Relaxed structures: In4AlAs5

A uniaxial stress strained In4AlAs5 along [010]. Positive strain is tensile. Indices refer to the conventional cell of the ordered crystal (Cm). On the cubic axes of the simpler crystal in which Al and In aren't told apart, [010] is of the type <110>. The atoms and the rest of the lattice relaxed, so that the only stress is the imposed one.

In4AlAs5 (Cm), -3% uniaxial strain along [010], relaxed in PBEsol (VASP):
{"group": "Cm", "cell": {"a": 14.125, "b": 4.122, "c": 10.459, "beta": 118.79}, "sites": [["Al", "2a", 0.4001, 0, 0.3511], ["As", "2a", 0.0013, 0, 0.9959], ["As", "2a", 0.0879, 0.5, 0.3951], ["As", "2a", 0.2012, 0, 0.8017], ["As", "2a", 0.3091, 0.5, 0.216], ["As", "2a", 0.3952, 0, 0.5833], ["In", "2a", 0.1044, 0.5, 0.1546], ["In", "2a", 0.1976, 0, 0.5484], ["In", "2a", 0.3043, 0.5, 0.9604], ["In", "2a", 0.4988, 0.5, 0.7434]]}

In4AlAs5 (Cm), -1.5% uniaxial strain along [010], relaxed in PBEsol (VASP):
{"group": "Cm", "cell": {"a": 14.1, "b": 4.186, "c": 10.428, "beta": 119.15}, "sites": [["Al", "2a", 0.1002, 0.5, 0.6494], ["As", "2a", 0.1044, 0.5, 0.416], ["As", "2a", 0.1902, 0, 0.7831], ["As", "2a", 0.2983, 0.5, 0.1974], ["As", "2a", 0.4116, 0, 0.6044], ["As", "2a", 0.4982, 0.5, 0.0033], ["In", "2a", 0.0018, 0, 0.2574], ["In", "2a", 0.1962, 0, 0.0403], ["In", "2a", 0.3031, 0.5, 0.4525], ["In", "2a", 0.396, 0, 0.8463]]}

In4AlAs5 (Cm), +1.5% uniaxial strain along [010], relaxed in PBEsol (VASP):
{"group": "Cm", "cell": {"a": 14.048, "b": 4.314, "c": 10.366, "beta": 119.92}, "sites": [["Al", "2a", 0.3991, 0, 0.3496], ["As", "2a", 0.0028, 0, 0.9982], ["As", "2a", 0.0894, 0.5, 0.3969], ["As", "2a", 0.2028, 0, 0.8043], ["As", "2a", 0.3112, 0.5, 0.2189], ["As", "2a", 0.3963, 0, 0.5853], ["In", "2a", 0.1031, 0.5, 0.1519], ["In", "2a", 0.1955, 0, 0.5458], ["In", "2a", 0.3028, 0.5, 0.9583], ["In", "2a", 0.4969, 0.5, 0.7407]]}

In4AlAs5 (Cm), +3% uniaxial strain along [010], relaxed in PBEsol (VASP):
{"group": "Cm", "cell": {"a": 14.027, "b": 4.377, "c": 10.337, "beta": 120.35}, "sites": [["Al", "2a", 0.1012, 0.5, 0.6509], ["As", "2a", 0.1033, 0.5, 0.4141], ["As", "2a", 0.1881, 0, 0.7801], ["As", "2a", 0.2966, 0.5, 0.1949], ["As", "2a", 0.4102, 0, 0.6026], ["As", "2a", 0.4967, 0.5, 0.0011], ["In", "2a", 0.0036, 0, 0.2602], ["In", "2a", 0.1977, 0, 0.0423], ["In", "2a", 0.3051, 0.5, 0.455], ["In", "2a", 0.3973, 0, 0.849]]}

In4AlAs5 (Cm), +3% uniaxial strain along [010], other dimensions held, relaxed in PBEsol (VASP):
{"group": "Cm", "cell": {"a": 14.073, "b": 4.377, "c": 10.396, "beta": 119.53}, "sites": [["Al", "2a", 0.1011, 0.5, 0.6506], ["As", "2a", 0.1031, 0.5, 0.4138], ["As", "2a", 0.1885, 0, 0.7807], ["As", "2a", 0.2968, 0.5, 0.1952], ["As", "2a", 0.4101, 0, 0.6024], ["As", "2a", 0.4967, 0.5, 0.001], ["In", "2a", 0.0034, 0, 0.2598], ["In", "2a", 0.1978, 0, 0.0426], ["In", "2a", 0.305, 0.5, 0.4549], ["In", "2a", 0.3974, 0, 0.8489]]}
